Relaxed structures: AgSnGe2Te4

A uniaxial stress strained AgSnGe2Te4 along [010]. Positive strain is tensile. Indices refer to the conventional cell of the ordered crystal (P2/m). On the hexagonal axes of the simpler crystal in which Ag and Sn aren't told apart, [010] is of the type <11-20>. The atoms and the rest of the lattice relaxed, so that the only stress is the imposed one.

AgSnGe2Te4 (P2/m), relaxed in PBEsol (VASP):
{"group": "P2/m", "cell": {"a": 7.258, "b": 4.196, "c": 7.282, "beta": 109.3}, "sites": [["Ag", "1a", 0, 0, 0], ["Ge", "1f", 0, 0.5, 0.5], ["Ge", "1g", 0.5, 0, 0.5], ["Sn", "1e", 0.5, 0.5, 0], ["Te", "2m", 0.2376, 0, 0.7394], ["Te", "2n", 0.2432, 0.5, 0.2542]]}

AgSnGe2Te4 (P2/m), -0.75% uniaxial strain along [010], relaxed in r2SCAN (VASP):
{"group": "P2/m", "cell": {"a": 7.368, "b": 4.206, "c": 7.399, "beta": 109.04}, "sites": [["Ag", "1a", 0, 0, 0], ["Ge", "1f", 0, 0.5, 0.5], ["Ge", "1g", 0.5, 0, 0.5], ["Sn", "1e", 0.5, 0.5, 0], ["Te", "2m", 0.24, 0, 0.7389], ["Te", "2n", 0.2465, 0.5, 0.2566]]}

AgSnGe2Te4 (P2/m), -0.75% uniaxial strain along [010], relaxed in PBEsol (VASP):
{"group": "P2/m", "cell": {"a": 7.273, "b": 4.164, "c": 7.293, "beta": 109.07}, "sites": [["Ag", "1a", 0, 0, 0], ["Ge", "1f", 0, 0.5, 0.5], ["Ge", "1g", 0.5, 0, 0.5], ["Sn", "1e", 0.5, 0.5, 0], ["Te", "2m", 0.2376, 0, 0.7394], ["Te", "2n", 0.2435, 0.5, 0.2545]]}

AgSnGe2Te4 (P2/m), +0.75% uniaxial strain along [010], relaxed in r2SCAN (VASP):
{"group": "P2/m", "cell": {"a": 7.34, "b": 4.27, "c": 7.375, "beta": 109.38}, "sites": [["Ag", "1a", 0, 0, 0], ["Ge", "1f", 0, 0.5, 0.5], ["Ge", "1g", 0.5, 0, 0.5], ["Sn", "1e", 0.5, 0.5, 0], ["Te", "2m", 0.2399, 0, 0.7389], ["Te", "2n", 0.2461, 0.5, 0.2562]]}

AgSnGe2Te4 (P2/m), +0.75% uniaxial strain along [010], relaxed in PBEsol (VASP):
{"group": "P2/m", "cell": {"a": 7.244, "b": 4.227, "c": 7.269, "beta": 109.51}, "sites": [["Ag", "1a", 0, 0, 0], ["Ge", "1f", 0, 0.5, 0.5], ["Ge", "1g", 0.5, 0, 0.5], ["Sn", "1e", 0.5, 0.5, 0], ["Te", "2m", 0.2376, 0, 0.7394], ["Te", "2n", 0.243, 0.5, 0.2539]]}

AgSnGe2Te4 (P2/m), +1.5% uniaxial strain along [010], relaxed in r2SCAN (VASP):
{"group": "P2/m", "cell": {"a": 7.326, "b": 4.302, "c": 7.362, "beta": 109.53}, "sites": [["Ag", "1a", 0, 0, 0], ["Ge", "1f", 0, 0.5, 0.5], ["Ge", "1g", 0.5, 0, 0.5], ["Sn", "1e", 0.5, 0.5, 0], ["Te", "2m", 0.2398, 0, 0.739], ["Te", "2n", 0.246, 0.5, 0.256]]}

AgSnGe2Te4 (P2/m), +1.5% uniaxial strain along [010], relaxed in PBEsol (VASP):
{"group": "P2/m", "cell": {"a": 7.23, "b": 4.259, "c": 7.255, "beta": 109.71}, "sites": [["Ag", "1a", 0, 0, 0], ["Ge", "1f", 0, 0.5, 0.5], ["Ge", "1g", 0.5, 0, 0.5], ["Sn", "1e", 0.5, 0.5, 0], ["Te", "2m", 0.2375, 0, 0.7394], ["Te", "2n", 0.2428, 0.5, 0.2537]]}

AgSnGe2Te4 (P2/m), +1.5% uniaxial strain along [010], other dimensions held, relaxed in r2SCAN (VASP):
{"group": "P2/m", "cell": {"a": 7.354, "b": 4.302, "c": 7.387, "beta": 109.22}, "sites": [["Ag", "1a", 0, 0, 0], ["Ge", "1f", 0, 0.5, 0.5], ["Ge", "1g", 0.5, 0, 0.5], ["Sn", "1e", 0.5, 0.5, 0], ["Te", "2m", 0.2396, 0, 0.7393], ["Te", "2n", 0.2466, 0.5, 0.2566]]}

AgSnGe2Te4 (P2/m), +1.5% uniaxial strain along [010], other dimensions held, relaxed in PBEsol (VASP):
{"group": "P2/m", "cell": {"a": 7.259, "b": 4.259, "c": 7.281, "beta": 109.3}, "sites": [["Ag", "1a", 0, 0, 0], ["Ge", "1f", 0, 0.5, 0.5], ["Ge", "1g", 0.5, 0, 0.5], ["Sn", "1e", 0.5, 0.5, 0], ["Te", "2m", 0.2372, 0, 0.7398], ["Te", "2n", 0.2434, 0.5, 0.2543]]}
